Relaxed structures: InGa4P5

Films of InGa4P5 with (100) faces were cut to different thicknesses. Each has the bulk's composition, and bare surfaces. Indices refer to the conventional cell of the ordered crystal (Imm2). On the cubic axes of the simpler crystal in which Ga and In aren't told apart, (100) is of the type {110}. The in-plane lattice was held at the bulk's, and all atoms relaxed.

The (100) surface of InGa4P5 (Imm2), 4.0 Å film, relaxed in PBE (VASP):
20
Lattice="5.5951 0 0 0 19.7882 0 0 0 14.9758" pbc="T T F"
P 1.562 7.762 6.155
P 1.562 12.026 6.155
P 1.782 0 6.391
P 1.566 3.895 6.396
P 1.566 15.893 6.396
Ga 2.562 5.883 7.142
In 2.594 9.894 7.062
Ga 2.562 13.905 7.142
Ga 2.613 2.003 7.32
Ga 2.613 17.786 7.32
Ga 5.41 7.892 7.656
Ga 5.41 11.897 7.656
Ga 5.359 4.011 7.834
Ga 5.359 15.777 7.834
In 5.391 0 7.914
P 4.364 5.999 8.58
P 4.58 9.894 8.585
P 4.364 13.789 8.58
P 4.36 2.132 8.821
P 4.36 17.656 8.821

The (100) surface of InGa4P5 (Imm2), 5.9 Å film, relaxed in PBE (VASP):
30
Lattice="5.5951 0 0 0 19.7882 0 0 0 16.9516" pbc="T T F"
P 1.555 0 6.176
P 1.37 3.915 6.337
P 1.327 7.753 6.298
P 1.327 12.035 6.298
P 1.37 15.874 6.337
In 2.618 9.894 6.755
Ga 2.605 1.983 6.851
Ga 2.572 5.857 6.877
Ga 2.572 13.932 6.877
Ga 2.605 17.805 6.851
In 0.273 0 8.476
P 4.343 2.068 8.476
Ga 0.206 3.986 8.476
P 4.352 5.927 8.476
Ga 0.243 7.849 8.476
P 4.545 9.894 8.476
Ga 0.243 11.939 8.476
P 4.352 13.861 8.476
Ga 0.206 15.802 8.476
P 4.343 17.72 8.476
Ga 2.605 1.983 10.1
Ga 2.572 5.857 10.075
Ga 2.572 13.932 10.075
Ga 2.605 17.805 10.1
In 2.618 9.894 10.197
P 1.37 3.915 10.615
P 1.37 15.874 10.615
P 1.327 7.753 10.654
P 1.327 12.035 10.654
P 1.555 0 10.775

The (100) surface of InGa4P5 (Imm2), 7.9 Å film, relaxed in PBE (VASP):
40
Lattice="5.5951 0 0 0 19.7882 0 0 0 18.9274" pbc="T T F"
P 1.575 0 6.218
P 1.328 7.73 6.225
P 1.328 12.058 6.225
P 1.36 3.901 6.366
P 1.36 15.888 6.366
In 2.538 9.894 6.786
Ga 2.561 1.983 7.003
Ga 2.523 5.852 6.958
Ga 2.523 13.936 6.958
Ga 2.561 17.805 7.003
Ga 0.14 7.855 8.293
Ga 0.14 11.933 8.293
In 0.17 0 8.386
Ga 0.113 3.99 8.406
P 4.483 9.894 8.405
Ga 0.113 15.798 8.406
P 4.295 5.935 8.503
P 4.295 13.853 8.503
P 4.279 2.08 8.598
P 4.279 17.708 8.598
P 1.482 7.814 10.33
P 1.482 11.974 10.33
P 1.498 3.959 10.425
P 1.498 15.829 10.425
P 1.686 0 10.522
Ga 2.91 5.904 10.521
In 2.968 9.894 10.542
Ga 2.91 13.884 10.521
Ga 2.937 2.039 10.634
Ga 2.937 17.749 10.634
Ga 5.358 7.911 11.924
Ga 5.358 11.877 11.924
Ga 5.321 4.042 11.97
Ga 5.321 15.746 11.97
In 5.335 0 12.141
P 4.158 5.994 12.561
P 4.158 13.795 12.561
P 4.126 2.164 12.703
P 4.372 9.894 12.709
P 4.126 17.624 12.703
